Relaxed structures: Au3Ag7In2

In Au3Ag7In2, one In atom in 4 was replaced by Zn, Cd or Sn. All runs used one cell of 24 atoms, in which the atoms and the lattice relaxed.

Au3Ag7In2 (P2/m), relaxed in r2SCAN:
{"group": "P2/m", "cell": {"a": 3.873, "b": 4.178, "c": 14.723, "beta": 97.11}, "sites": [["Ag", "1a", 0, 0, 0], ["Ag", "2m", 0.287, 0, 0.5749], ["Ag", "2m", 0.4276, 0, 0.8499], ["Ag", "2n", 0.0697, 0.5, 0.143], ["Au", "1e", 0.5, 0.5, 0], ["Au", "2n", 0.2127, 0.5, 0.426], ["In", "2n", 0.3582, 0.5, 0.7127]]}

Au3Ag7In2 (P2/m), relaxed in PBEsol:
{"group": "P2/m", "cell": {"a": 3.813, "b": 4.118, "c": 14.678, "beta": 97.03}, "sites": [["Ag", "1a", 0, 0, 0], ["Ag", "2m", 0.2868, 0, 0.575], ["Ag", "2m", 0.4285, 0, 0.8512], ["Ag", "2n", 0.0694, 0.5, 0.1427], ["Au", "1e", 0.5, 0.5, 0], ["Au", "2n", 0.2135, 0.5, 0.4268], ["In", "2n", 0.3585, 0.5, 0.7135]]}

Au3Ag7In2 (P2/m), relaxed in HISS:
{"group": "P2/m", "cell": {"a": 3.886, "b": 4.254, "c": 14.619, "beta": 97.05}, "sites": [["Ag", "1a", 0, 0, 0], ["Ag", "2m", 0.2865, 0, 0.5756], ["Ag", "2m", 0.4278, 0, 0.8487], ["Ag", "2n", 0.0694, 0.5, 0.1434], ["Au", "1e", 0.5, 0.5, 0], ["Au", "2n", 0.2137, 0.5, 0.4273], ["In", "2n", 0.3575, 0.5, 0.7113]]}

Au3Ag7In2 (P2/m), relaxed in HSE06:
{"group": "P2/m", "cell": {"a": 3.891, "b": 4.241, "c": 14.686, "beta": 97.01}, "sites": [["Ag", "1a", 0, 0, 0], ["Ag", "2m", 0.2864, 0, 0.5753], ["Ag", "2m", 0.4281, 0, 0.8492], ["Ag", "2n", 0.0691, 0.5, 0.143], ["Au", "1e", 0.5, 0.5, 0], ["Au", "2n", 0.2134, 0.5, 0.4271], ["In", "2n", 0.3579, 0.5, 0.7119]]}

Zn substituting for In in Au3Ag7In2 (P2/m), 1 in 4, relaxed in r2SCAN:
24
Lattice="-0.0028 -4.0362 4.1199 0.0372 -4.0362 -4.1197 13.9249 1.9574 0.0676" pbc="T T T"
Ag 2.037 -4.035 -2.05
Au 5.979 -4.062 -2.031
Zn 9.944 -4.087 -2.012
Au 13.908 -4.089 -1.992
Au 8.149 -2.104 -2.02
Ag 11.805 -2.115 -2.003
In 4.058 -2 -2.04
Ag 2.06 -6.056 0.011
Ag 6.044 -6.088 0.03
Ag 8.131 -4.069 -0.001
Ag 11.786 -4.092 0.018
Ag 6.027 -2.051 0.028
Ag 2.043 -2.019 0.009
Ag 13.895 -6.113 0.073
Ag 13.878 -2.077 0.062
Ag 11.768 -0.056 0.097
Ag 8.114 -0.033 0.08
Au 6.037 -4.063 2.089
In 9.938 -4.07 2.108
Au 13.848 -4.098 2.127
Ag 1.984 -4.047 2.07
In 4.037 -2.077 2.08
Au 8.12 -2.011 2.099
Ag 11.806 -2.025 2.117

Zn substituting for In in Au3Ag7In2 (P2/m), 1 in 4, relaxed in PBEsol:
24
Lattice="-0.0289 -3.8553 4.1238 0.0111 -3.8553 -4.1238 14.1132 1.9605 0.0685" pbc="T T T"
Ag 2.006 -3.847 -2.052
Au 6.059 -3.837 -2.033
Zn 10.061 -3.839 -2.013
Au 14.059 -3.819 -1.994
Au 8.204 -1.957 -2.022
In 4.073 -1.892 -2.042
Ag 11.984 -1.94 -2.004
Ag 2.063 -5.785 0.009
Ag 6.049 -5.766 0.03
Ag 8.226 -3.838 0.021
Ag 11.895 -3.823 0.03
Ag 2.072 -1.93 0.012
Ag 6.058 -1.911 0.029
Ag 14.035 -5.751 0.068
Ag 14.044 -1.896 0.068
Ag 8.235 0.018 0.059
Ag 11.904 0.033 0.086
Ag 1.967 -3.862 2.071
Au 6.101 -3.84 2.092
In 10.055 -3.825 2.111
Au 14.004 -3.827 2.13
In 4.052 -1.942 2.082
Au 8.172 -1.861 2.102
Ag 11.974 -1.855 2.12

Zn substituting for In in Au3Ag7In2 (P2/m), 1 in 4, relaxed in HISS:
24
Lattice="0.0002 -4.0511 4.185 0.0409 -4.0511 -4.1848 13.8707 1.9528 0.0673" pbc="T T T"
Ag 2.055 -4.053 -2.083
Au 5.969 -4.082 -2.064
Au 8.099 -2.115 -2.053
In 4.058 -1.993 -2.073
Zn 9.899 -4.123 -2.044
Au 13.852 -4.111 -2.025
Ag 11.75 -2.131 -2.035
Ag 2.067 -6.078 0.012
Ag 6.009 -6.117 0.03
Ag 8.108 -4.087 -0.004
Ag 11.748 -4.121 0.025
Ag 5.989 -2.066 0.028
Ag 2.046 -2.026 0.008
Ag 13.852 -6.148 0.076
Ag 13.832 -2.097 0.058
Ag 11.727 -0.07 0.089
Ag 8.087 -0.036 0.083
Ag 1.976 -4.057 2.102
Au 6.041 -4.087 2.122
In 9.883 -4.085 2.14
In 4.038 -2.101 2.112
Ag 11.769 -2.051 2.15
Au 8.059 -2.024 2.132
Au 13.81 -4.13 2.16

Zn substituting for In in Au3Ag7In2 (P2/m), 1 in 4, relaxed in HSE06:
24
Lattice="-0.0003 -4.0633 4.1647 0.0401 -4.0633 -4.1645 13.939 1.9613 0.0677" pbc="T T T"
Ag 2.057 -4.066 -2.072
Au 5.997 -4.094 -2.053
In 4.072 -2.004 -2.063
Zn 9.95 -4.13 -2.034
Au 13.92 -4.123 -2.015
Au 8.14 -2.117 -2.043
Ag 11.815 -2.133 -2.025
Ag 2.067 -6.097 0.012
Ag 6.045 -6.134 0.031
Ag 8.139 -4.098 -0.004
Ag 11.812 -4.13 0.024
Ag 6.025 -2.071 0.028
Ag 2.047 -2.033 0.008
Ag 13.919 -6.164 0.076
Ag 13.899 -2.101 0.059
Ag 11.792 -0.067 0.091
Ag 8.118 -0.035 0.083
Ag 1.985 -4.071 2.092
Au 6.065 -4.098 2.112
In 9.936 -4.096 2.131
Au 13.877 -4.139 2.15
In 4.054 -2.105 2.102
Ag 11.83 -2.055 2.14
Au 8.102 -2.031 2.122

Cd substituting for In in Au3Ag7In2 (P2/m), 1 in 4, relaxed in r2SCAN:
24
Lattice="-0.0403 -3.8467 4.1852 0.0003 -3.8467 -4.1854 14.6491 2 0.0711" pbc="T T T"
Ag 2.069 -3.85 -2.083
Au 6.258 -3.813 -2.062
In 4.204 -1.92 -2.072
Au 8.391 -1.867 -2.052
Cd 10.438 -3.784 -2.042
Au 14.608 -3.772 -2.022
Ag 12.535 -1.851 -2.032
Ag 2.174 -5.771 0.013
Ag 6.189 -5.734 0.03
Ag -0.02 -3.847 0
Ag 8.419 -3.806 0.022
Ag 2.194 -1.925 0.009
Ag 6.209 -1.887 0.03
Ag 0 0 0
Ag 12.417 -3.769 0.055
Ag 8.439 0.04 0.06
Ag 12.437 0.078 0.065
Ag 2.06 -3.837 2.103
Au 6.195 -3.813 2.123
In 10.402 -3.794 2.143
In 4.188 -1.885 2.113
Au 8.379 -1.892 2.133
Au 14.606 -3.769 2.164
Ag 12.516 -1.85 2.153

Cd substituting for In in Au3Ag7In2 (P2/m), 1 in 4, relaxed in PBEsol:
24
Lattice="-0.0379 -3.8254 4.1032 0.0019 -3.8254 -4.1034 14.5283 1.9818 0.0705" pbc="T T T"
Ag 2.06 -3.828 -2.042
Au 6.207 -3.795 -2.022
Cd 10.36 -3.769 -2.001
Au 14.493 -3.757 -1.981
In 4.161 -1.903 -2.032
Au 8.324 -1.867 -2.011
Ag 12.432 -1.847 -1.991
Au 14.526 0.069 -1.981
Ag 2.131 -5.74 0.012
Ag 6.146 -5.705 0.03
Ag -0.019 -3.825 0
Ag 8.342 -3.789 0.028
Ag 2.149 -1.915 0.009
Ag 6.164 -1.88 0.03
Ag -0.001 0 0
Ag 12.343 -3.754 0.056
Ag 8.359 0.036 0.054
Ag 12.361 0.071 0.064
Ag 2.045 -3.819 2.062
Au 6.164 -3.795 2.082
In 10.331 -3.775 2.102
In 4.144 -1.888 2.072
Au 8.309 -1.881 2.092
Ag 12.414 -1.845 2.112

Cd substituting for In in Au3Ag7In2 (P2/m), 1 in 4, relaxed in HISS:
24
Lattice="-0.0254 -3.7744 4.306 0.0164 -3.7744 -4.3061 14.7296 1.9029 0.0715" pbc="T T T"
Ag 2.092 -3.791 -2.143
Au 6.338 -3.768 -2.122
Cd 10.496 -3.754 -2.102
In 4.256 -1.911 -2.132
Au 8.419 -1.855 -2.112
Ag 12.626 -1.86 -2.092
Ag 2.252 -5.663 0.018
Ag 6.225 -5.653 0.03
Ag 0.003 -3.775 -0.003
Ag 8.489 -3.765 0.019
Ag 12.484 -3.759 0.049
Ag 2.257 -1.888 0.004
Ag 6.23 -1.879 0.03
Ag 0.008 -0.001 0.003
Ag 8.493 0.01 0.064
Ag 12.489 0.015 0.072
Au -0.009 -5.656 2.153
Ag 2.093 -3.76 2.163
Au 6.261 -3.766 2.183
In 10.459 -3.768 2.204
In 4.241 -1.858 2.174
Au 8.411 -1.896 2.194
Ag 12.599 -1.885 2.214
Au 14.688 0.008 2.224

Cd substituting for In in Au3Ag7In2 (P2/m), 1 in 4, relaxed in HSE06:
24
Lattice="-0.0274 -3.7828 4.2913 0.0142 -3.7828 -4.2914 14.7915 1.915 0.0718" pbc="T T T"
Ag 2.096 -3.796 -2.136
Au 6.356 -3.773 -2.115
Cd 10.542 -3.758 -2.095
In 4.267 -1.905 -2.125
Au 8.456 -1.859 -2.105
Ag 12.68 -1.86 -2.084
Ag 2.25 -5.676 0.017
Ag 6.252 -5.662 0.031
Ag 0.001 -3.784 -0.002
Ag 8.516 -3.769 0.02
Ag 2.256 -1.893 0.005
Ag 6.258 -1.879 0.03
Ag 0.008 -0.001 0.002
Ag 12.543 -3.76 0.05
Ag 8.523 0.013 0.062
Ag 12.55 0.023 0.071
Au -0.016 -5.671 2.146
Ag 2.09 -3.772 2.156
Au 6.29 -3.77 2.176
In 10.506 -3.77 2.197
In 4.25 -1.866 2.166
Au 8.448 -1.893 2.187
Ag 12.657 -1.879 2.207
Au 14.753 0.018 2.217

Sn substituting for In in Au3Ag7In2 (P2/m), 1 in 4, relaxed in r2SCAN:
24
Lattice="-0.0156 -3.9281 4.1373 0.0246 -3.9281 -4.1372 14.5663 1.9471 0.0707" pbc="T T T"
Au 0.023 -5.888 -2.069
Ag 2.118 -3.931 -2.058
Au 0.018 -1.968 -2.069
Au 6.19 -3.938 -2.039
Sn 10.384 -3.93 -2.018
In 4.2 -1.959 -2.048
Au 8.381 -1.971 -2.028
Ag 12.499 -1.967 -2.008
Ag 2.179 -5.894 0.01
Ag 6.21 -5.903 0.03
Ag 0.006 -3.928 0.001
Ag 8.359 -3.935 0.047
Ag 2.174 -1.966 0.011
Ag 6.205 -1.975 0.031
Ag 0.002 0 -0.001
Ag 8.354 -0.007 0.035
Ag 12.404 -3.944 0.059
Ag 12.399 -0.016 0.061
Ag 2.079 -3.933 2.079
Au 6.208 -3.939 2.099
In 10.374 -3.927 2.119
In 4.179 -1.999 2.089
Au 8.36 -1.971 2.109
Ag 12.482 -1.988 2.129

Sn substituting for In in Au3Ag7In2 (P2/m), 1 in 4, relaxed in PBEsol:
24
Lattice="-0.0161 -3.8912 4.0776 0.0235 -3.8912 -4.0776 14.4366 1.9316 0.0701" pbc="T T T"
Au 0.02 -5.834 -2.039
Ag 2.095 -3.894 -2.029
Au 6.15 -3.899 -2.009
Sn 10.303 -3.893 -1.989
Au 8.297 -1.952 -1.999
Au 0.017 -1.948 -2.039
In 4.152 -1.942 -2.019
Ag 12.384 -1.95 -1.979
Ag 2.14 -5.838 0.01
Ag 6.154 -5.846 0.029
Ag 0.005 -3.891 0.001
Ag 8.286 -3.897 0.046
Ag 6.151 -1.954 0.03
Ag 2.136 -1.947 0.011
Ag 0.001 0 -0.001
Ag 8.282 -0.006 0.034
Ag 12.308 -3.904 0.061
Ag 12.305 -0.013 0.058
Ag 2.062 -3.895 2.049
Au 6.156 -3.9 2.069
In 10.291 -3.891 2.089
In 4.131 -1.972 2.059
Au 8.277 -1.951 2.079
Ag 12.367 -1.964 2.099

Sn substituting for In in Au3Ag7In2 (P2/m), 1 in 4, relaxed in HISS:
24
Lattice="-0.0382 -3.834 4.2785 0.0033 -3.834 -4.2787 14.6354 1.982 0.071" pbc="T T T"
Au -0.012 -5.743 -2.139
Ag 2.105 -3.83 -2.129
Au 6.226 -3.805 -2.109
Sn 10.384 -3.791 -2.089
Au 0.006 -1.925 -2.139
In 4.223 -1.875 -2.119
Au 8.379 -1.878 -2.099
Ag 12.541 -1.837 -2.078
Ag 2.196 -5.754 0.009
Ag 6.179 -5.718 0.031
Ag 8.41 -3.801 0.04
Ag 12.373 -3.766 0.048
Ag 2.214 -1.92 0.012
Ag 6.197 -1.884 0.029
Ag 8.428 0.033 0.042
Ag 14.613 -1.852 0.073
Ag 12.39 0.068 0.072
Ag 2.052 -3.835 2.149
Au 6.254 -3.805 2.17
In 10.378 -3.775 2.19
In 4.202 -1.933 2.16
Au 8.347 -1.883 2.18
Ag 12.529 -1.87 2.2
Ag 14.592 -1.852 4.347

Sn substituting for In in Au3Ag7In2 (P2/m), 1 in 4, relaxed in HSE06:
24
Lattice="-0.0412 -3.8366 4.2676 0.0002 -3.8366 -4.2678 14.7141 1.9949 0.0714" pbc="T T T"
Au -0.018 -5.749 -2.134
Ag 2.102 -3.834 -2.124
Au 6.259 -3.802 -2.104
Sn 10.444 -3.782 -2.083
Au 0.005 -1.925 -2.134
In 4.235 -1.88 -2.113
Au 8.422 -1.872 -2.093
Ag 12.613 -1.827 -2.073
Ag 2.194 -5.759 0.009
Ag 6.21 -5.716 0.032
Ag 8.444 -3.798 0.041
Ag 12.449 -3.756 0.049
Ag 2.215 -1.923 0.012
Ag 6.231 -1.88 0.029
Ag 8.465 0.039 0.041
Ag 14.69 -1.842 0.074
Ag 12.469 0.081 0.072
Ag 2.056 -3.838 2.144
Au 6.279 -3.802 2.164
In 10.438 -3.768 2.185
In 4.215 -1.928 2.154
Au 8.391 -1.878 2.175
Ag 12.598 -1.859 2.195
Ag 14.67 -1.842 4.337
